Crystal record: Bi3SbSe2Te4 (Cm)

The starting structure is that of Bi2Te3 (R-3m), with 1/3 of the Te replaced by Se and 1/4 of the Bi replaced by Sb in one ordered arrangement.

How was it computed?
The geometry is from PBEsol (Quantum ESPRESSO, 80 Ry cutoff) under symmetry constraints. Values from the machine-learned potential PET-OMAD-S+D3(BJ) follow a separate relaxation.

Computing times, on virtual CPUs of a shared server
Method | k-points | One run
PBEsol (Quantum ESPRESSO) | 6×4×6 | 6 min on 16 CPUs
PET-OMAD-S+D3(BJ) | n/a | under 1 s on 1 CPU
One run is the wall time to compute the 10-atom cell from scratch, at fixed geometry with those k-points, plus any analysis of its bands, orbitals and charges, which differs between methods.

Spin-orbit coupling is left out of the properties listed below, though the crystal holds Bi and Te.

Where are the atoms?
The crystal is monoclinic, Cm (No. 8), with a = 19.939 Å, b = 4.269 Å, c = 7.396 Å, β = 97.5°. Its sites are Se 2a (0.0008, 0, 0.003), 2a (0.6792, 0, 0.894); Sb 2a (0.8988, 0, 0.295); Te 2a (0.8188, 0, 0.603), 2a (0.3122, 0, 0.104), 2a (0.5005, 0, 0.495), 2a (0.1847, 0, 0.396); Bi 2a (0.0988, 0, 0.712), 2a (0.4080, 0, 0.810), 2a (0.5983, 0, 0.186). Sb has 1 Se at 3.15 and 5 Te at 2.95 to 3.17 Å.

What does the calculation predict?
Method | Band gap (eV) | Formation energy (eV/atom) | Volume per atom (Å³) | Bulk modulus (GPa)
PBEsol | 0.11 | n/a | 31.22 | n/a
PET-OMAD-S+D3(BJ) | n/a | −0.249 | 29.41 | 44

The PBEsol gap is so narrow that the bands may be crossed or inverted.

What is known of its stability?
At 0 K, PET-OMAD-S+D3(BJ) finds no imaginary vibration in a supercell of 80 atoms.